NbMoPtNi (Pmmm)

NbMoPtNi was built from VMoPtNi (Pmmm) by replacing V by Nb.

How was it computed?
Structure relaxed by r2SCAN in the program VASP. Also run on that structure: all-electron PBEsol (FLEUR). Relaxed separately: the machine-learned potential MACE-MPA-0.

Computing times, on virtual CPUs of a shared Intel Xeon server
Method | k-points | One run
r2SCAN (VASP) | 11×11×10 | not given
r2SCAN (GPAW) | 11×11×10 | 2.6 min on 8 CPUs
PBEsol (FLEUR) | 11×11×10 | not given
MS-PBEl (VASP) | 11×11×10 | not given
SCAN (VASP) | 11×11×10 | not given
RPA@PBEsol (VASP) | n/a | not given
MACE-MPA-0 | n/a | under 1 s on 1 CPU
PBEsol+DMFT (w2dynamics) | 12×12×12 | not given
One run is the wall time to compute the 4-atom cell from scratch, at fixed geometry with those k-points, plus any analysis of its bands, orbitals and charges, which differs between methods. The RPA's time for a cell covers about twenty starts of its program, on the primitive cell and several k-meshes, which count as one run. DMFT's k-points and times are for primitive cells, which can have fewer atoms, and one run covers its bands and all the iterations of its loop.

The properties listed below are for a state with no moment on Ni. The Fermi velocity is from interpolated bands, which at times puts it 10 to 20% too low. The density of states is a broadened average over interpolated bands, and can be 20% or more from the value at the Fermi level itself.

Where are the atoms?
data_NbMoPtNi
_symmetry_space_group_name_H-M 'Pmmm'
_symmetry_Int_Tables_number 47
_cell_length_a 3.823
_cell_length_b 3.837
_cell_length_c 3.991
_cell_angle_alpha 90
_cell_angle_beta 90
_cell_angle_gamma 90
loop_
_atom_site_label
_atom_site_fract_x
_atom_site_fract_y
_atom_site_fract_z
Nb1 0 0 0
Ni1 0 0.5 0.5
Mo1 0.5 0.5 0
Pt1 0.5 0 0.5

What is known of its stability?
At 0 K, MACE-MPA-0 finds no imaginary vibration in a supercell of 32 atoms. The RPA's numerical error is about 5 meV per atom in a crystal with a clear gap and 15 in one without (40 in a magnetic metal), or at times three times that, so it doesn't resolve smaller differences. Its formation energies count from magnetic elements whose own energies can be 0.1 to 0.2 eV per atom off. In RPA@PBEsol (VASP), at the r2SCAN geometry and so with some strain energy, this crystal's formation energy from the elements is −0.304 eV/atom.

What does the calculation predict?
Property | r2SCAN | MACE-MPA-0 | PBEsol
Formation energy (eV/atom) | −0.314 | −0.307 | n/a
Volume per atom (Å³) | 14.64 | 14.93 | n/a
Bulk modulus (GPa) | n/a | 247 | n/a
Density of states at E_F (states/eV per atom) | 0.74 | n/a | 0.81
Mean Fermi velocity (10⁵ m/s) | 3.9 | n/a | 3.7

It has no band gap in r2SCAN, and the states at the Fermi level are mainly Mo d and Ni d. The hybrid HSE06 in the program VASP has no result, as it failed a test of convergence. Dynamical mean-field theory (PBEsol+DMFT in w2dynamics; U = 3.2 eV and J = 0.53 eV on Mo d; U = 3 eV and J = 0.48 eV on Nb d; U = 8.5 eV and J = 0.93 eV on Ni d) describes the paramagnet at 600 K. Such results depend on U and J. The paramagnet is a Fermi liquid. It has a mass enhancement of 1.2 and no large unscreened d moment.